Computed properties of Y2Ga3Al3 (R-3m)

The starting structure is a calculated one, made by putting other elements into a structure from the Materials Project or the Crystallography Open Database and relaxing it with the learned potential PET-OMat.

Method
r2SCAN: meta-GGA DFT (our DFT code), gave the structure
PBEsol: plane-wave DFT (our DFT code), relaxed for itself
MACE-MPA-0: machine-learned potential, relaxed for itself

Computing times, on virtual CPUs of a shared AMD EPYC server
Method | k-points | One run
r2SCAN (our DFT code) | 6×6×6 | 76 s on 1 CPU
r2SCAN (GPAW) | 6×6×6 | not given
PBEsol (our DFT code) | 6×6×6 | 47 s on 1 CPU
MS0 (VASP) | 6×6×6 | not given
r2SCAN+rVV10 (VASP) | 6×6×6 | not given
HSE06 (our DFT code) | 6×6×6 | 2 min on 12 CPUs
MACE-MPA-0 | n/a | under 1 s on 1 CPU
One run is the wall time to compute the 16-atom cell from scratch, at fixed geometry with those k-points, plus any analysis of its bands, orbitals and charges, which differs between methods.

The density of states is a broadened average over interpolated bands, and can be 20% or more from the value at the Fermi level itself.

Structure
The crystal is trigonal (R-3m). Its primitive cell in extended XYZ format, in Å:
16
Lattice="-6.1916 0 0 3.0958 -5.3621 0 3.0958 1.7874 9.2968" pbc="T T T"
Al -1.755 -2.561 3.481
Al 1.755 -1.013 5.815
Al -3.096 -0.239 3.481
Al 3.096 -3.336 5.815
Al 1.755 -2.561 3.481
Al -1.755 -1.013 5.815
Ga 4.628 -2.672 8.094
Ga -4.628 -0.903 1.203
Ga 3.096 -0.018 8.094
Ga -3.096 -3.557 1.203
Ga 1.563 -2.672 8.094
Ga -1.563 -0.903 1.203
Y 0 0 3.579
Y 0 -3.575 5.718
Y 0 0 8.087
Y 0 -3.575 1.209

Stability
At 0 K, PBEsol finds no imaginary vibration at the zone centre.

Properties
Property | r2SCAN | PBEsol | MACE-MPA-0
Formation energy (eV/atom) | −0.507 | −0.511 | −0.492
Volume per atom (Å³) | 19.29 | 18.81 | 19.50
Bulk modulus (GPa) | n/a | 75 | 69
Density of states within 0.4 eV of E_F (states/eV per atom) | 0.33 | 0.36 | n/a
Shear modulus (GPa) | n/a | 43 | 39
Debye temperature from elasticity (K) | n/a | 361 | 346
Highest phonon at Γ (cm⁻¹) | n/a | 321 | 311

It has no band gap in r2SCAN. It has none in HSE06 either.